Relaxed structures: FeCoB2

Shear strain was applied to FeCoB2 between [001] and [100]. The strain is the decrease of the right angle between them, in hundredths of a radian. Indices refer to the conventional cell of the ordered crystal (Pmn21). Only the atoms relaxed in the strained cells.

FeCoB2 (Pmn21), +1.2% shear strain between [001] and [100], spin-polarized, relaxed in PBE (VASP):
{"group": "Pc", "cell": {"a": 2.991, "b": 5.314, "c": 4.934, "beta": 126.63}, "sites": [["B", "2a", 0.6201, 0.2227, 0.6204], ["B", "2a", 0.8795, 0.2899, 0.379], ["Co", "2a", 0.3755, 0.4243, 0.876], ["Fe", "2a", 0.1249, 0.069, 0.1246]]}

FeCoB2 (Pmn21), +2.4% shear strain between [001] and [100], spin-polarized, relaxed in PBE (VASP):
{"group": "Pc", "cell": {"a": 2.992, "b": 5.314, "c": 4.905, "beta": 126.19}, "sites": [["B", "2a", 0.6197, 0.2227, 0.6204], ["B", "2a", 0.88, 0.2899, 0.379], ["Co", "2a", 0.375, 0.4243, 0.8761], ["Fe", "2a", 0.1252, 0.0689, 0.1245]]}

FeCoB2 (Pmn21), +3.6% shear strain between [001] and [100], spin-polarized, relaxed in PBE (VASP):
{"group": "Pc", "cell": {"a": 2.992, "b": 5.314, "c": 4.877, "beta": 125.75}, "sites": [["B", "2a", 0.6194, 0.2226, 0.6204], ["B", "2a", 0.8805, 0.2899, 0.379], ["Co", "2a", 0.3746, 0.4243, 0.8762], ["Fe", "2a", 0.1255, 0.0689, 0.1244]]}
